Relaxed structures: La2ScRh4Ge3

In La2ScRh4Ge3, one Ge atom in 9 (8-fold site) was replaced by Ga, Sb or Bi. All runs used one cell of 30 atoms, in which the atoms and the lattice relaxed.

La2ScRh4Ge3 (C222), relaxed in r2SCAN:
{"group": "C222", "cell": {"a": 5.928, "b": 5.93, "c": 10.869}, "sites": [["Ge", "2b", 0, 0.5, 0], ["Ge", "4k", 0.25, 0.25, 0.6219], ["La", "4k", 0.25, 0.25, 0.2592], ["Rh", "2c", 0, 0.5, 0.5], ["Rh", "2d", 0, 0, 0.5], ["Rh", "4k", 0.25, 0.25, 0.8526], ["Sc", "2a", 0, 0, 0]]}

La2ScRh4Ge3 (C222), relaxed in PBEsol:
{"group": "C222", "cell": {"a": 5.879, "b": 5.88, "c": 10.78}, "sites": [["Ge", "2b", 0, 0.5, 0], ["Ge", "4k", 0.25, 0.25, 0.6232], ["La", "4k", 0.25, 0.25, 0.2591], ["Rh", "2c", 0, 0.5, 0.5], ["Rh", "2d", 0, 0, 0.5], ["Rh", "4k", 0.25, 0.25, 0.8533], ["Sc", "2a", 0, 0, 0]]}

Ga substituting for Ge (8-fold site) in La2ScRh4Ge3 (C222), 1 in 9, relaxed in r2SCAN:
{"group": "C222", "cell": {"a": 5.918, "b": 17.761, "c": 10.931}, "sites": [["Ga", "2b", 0, 0.5, 0], ["Ge", "4g", 0, 0.1657, 0], ["Ge", "4k", 0.25, 0.25, 0.3783], ["Ge", "8l", 0.2484, 0.417, 0.6213], ["La", "4k", 0.25, 0.25, 0.7404], ["La", "8l", 0.2473, 0.0844, 0.2605], ["Rh", "2c", 0, 0.5, 0.5], ["Rh", "2d", 0, 0, 0.5], ["Rh", "4h", 0, 0.1665, 0.5], ["Rh", "4h", 0, 0.3333, 0.5], ["Rh", "4k", 0.25, 0.25, 0.148], ["Rh", "8l", 0.2492, 0.4168, 0.8526], ["Sc", "2a", 0, 0, 0], ["Sc", "4g", 0, 0.3319, 0]]}

Ga substituting for Ge (8-fold site) in La2ScRh4Ge3 (C222), 1 in 9, relaxed in PBEsol:
{"group": "C222", "cell": {"a": 5.871, "b": 17.614, "c": 10.834}, "sites": [["Ga", "2b", 0, 0.5, 0], ["Ge", "4g", 0, 0.1659, 0], ["Ge", "4k", 0.25, 0.25, 0.3769], ["Ge", "8l", 0.2485, 0.4169, 0.6226], ["La", "4k", 0.25, 0.25, 0.7408], ["La", "8l", 0.2476, 0.0842, 0.2603], ["Rh", "2c", 0, 0.5, 0.5], ["Rh", "2d", 0, 0, 0.5], ["Rh", "4h", 0, 0.1666, 0.5], ["Rh", "4h", 0, 0.3332, 0.5], ["Rh", "4k", 0.25, 0.25, 0.1472], ["Rh", "8l", 0.2494, 0.0836, 0.8528], ["Sc", "2a", 0, 0, 0], ["Sc", "4g", 0, 0.3322, 0]]}

Sb substituting for Ge (8-fold site) in La2ScRh4Ge3 (C222), 1 in 9, relaxed in r2SCAN:
{"group": "C222", "cell": {"a": 5.96, "b": 17.875, "c": 10.9}, "sites": [["Ge", "4g", 0, 0.1673, 0], ["Ge", "4k", 0.25, 0.25, 0.3791], ["Ge", "8l", 0.2494, 0.4167, 0.6214], ["La", "4k", 0.25, 0.25, 0.7387], ["La", "8l", 0.2478, 0.084, 0.2629], ["Rh", "2c", 0, 0.5, 0.5], ["Rh", "2d", 0, 0, 0.5], ["Rh", "4h", 0, 0.1666, 0.5], ["Rh", "4h", 0, 0.3333, 0.5], ["Rh", "4k", 0.25, 0.25, 0.1491], ["Rh", "8l", 0.2412, 0.0867, 0.85], ["Sb", "2b", 0, 0.5, 0], ["Sc", "2a", 0, 0, 0], ["Sc", "4g", 0, 0.3298, 0]]}

Sb substituting for Ge (8-fold site) in La2ScRh4Ge3 (C222), 1 in 9, relaxed in PBEsol:
{"group": "C222", "cell": {"a": 5.909, "b": 17.725, "c": 10.811}, "sites": [["Ge", "4g", 0, 0.1674, 0], ["Ge", "4k", 0.25, 0.25, 0.3778], ["Ge", "8l", 0.2496, 0.4167, 0.6225], ["La", "4k", 0.25, 0.25, 0.7389], ["La", "8l", 0.2483, 0.0839, 0.2626], ["Rh", "2c", 0, 0.5, 0.5], ["Rh", "2d", 0, 0, 0.5], ["Rh", "4h", 0, 0.1666, 0.5], ["Rh", "4h", 0, 0.3333, 0.5], ["Rh", "4k", 0.25, 0.25, 0.1482], ["Rh", "8l", 0.2411, 0.0868, 0.8507], ["Sb", "2b", 0, 0.5, 0], ["Sc", "2a", 0, 0, 0], ["Sc", "4g", 0, 0.3302, 0]]}

Bi substituting for Ge (8-fold site) in La2ScRh4Ge3 (C222), 1 in 9, relaxed in r2SCAN:
{"group": "C222", "cell": {"a": 5.961, "b": 17.873, "c": 10.976}, "sites": [["Bi", "2b", 0, 0.5, 0], ["Ge", "4g", 0, 0.1674, 0], ["Ge", "4k", 0.25, 0.25, 0.3791], ["Ge", "8l", 0.2489, 0.4166, 0.62], ["La", "4k", 0.25, 0.25, 0.7383], ["La", "8l", 0.2464, 0.0842, 0.2651], ["Rh", "2c", 0, 0.5, 0.5], ["Rh", "2d", 0, 0, 0.5], ["Rh", "4h", 0, 0.1667, 0.5], ["Rh", "4h", 0, 0.3329, 0.5], ["Rh", "4k", 0.25, 0.25, 0.1495], ["Rh", "8l", 0.2325, 0.0893, 0.8465], ["Sc", "2a", 0, 0, 0], ["Sc", "4g", 0, 0.3288, 0]]}

Bi substituting for Ge (8-fold site) in La2ScRh4Ge3 (C222), 1 in 9, relaxed in PBEsol:
{"group": "C222", "cell": {"a": 5.909, "b": 17.722, "c": 10.89}, "sites": [["Bi", "2b", 0, 0.5, 0], ["Ge", "4g", 0, 0.1676, 0], ["Ge", "4k", 0.25, 0.25, 0.3777], ["Ge", "8l", 0.249, 0.4165, 0.6212], ["La", "4k", 0.25, 0.25, 0.7385], ["La", "8l", 0.2471, 0.0841, 0.265], ["Rh", "2c", 0, 0.5, 0.5], ["Rh", "2d", 0, 0, 0.5], ["Rh", "4h", 0, 0.1668, 0.5], ["Rh", "4h", 0, 0.3328, 0.5], ["Rh", "4k", 0.25, 0.25, 0.1486], ["Rh", "8l", 0.2324, 0.0894, 0.8472], ["Sc", "2a", 0, 0, 0], ["Sc", "4g", 0, 0.3292, 0]]}
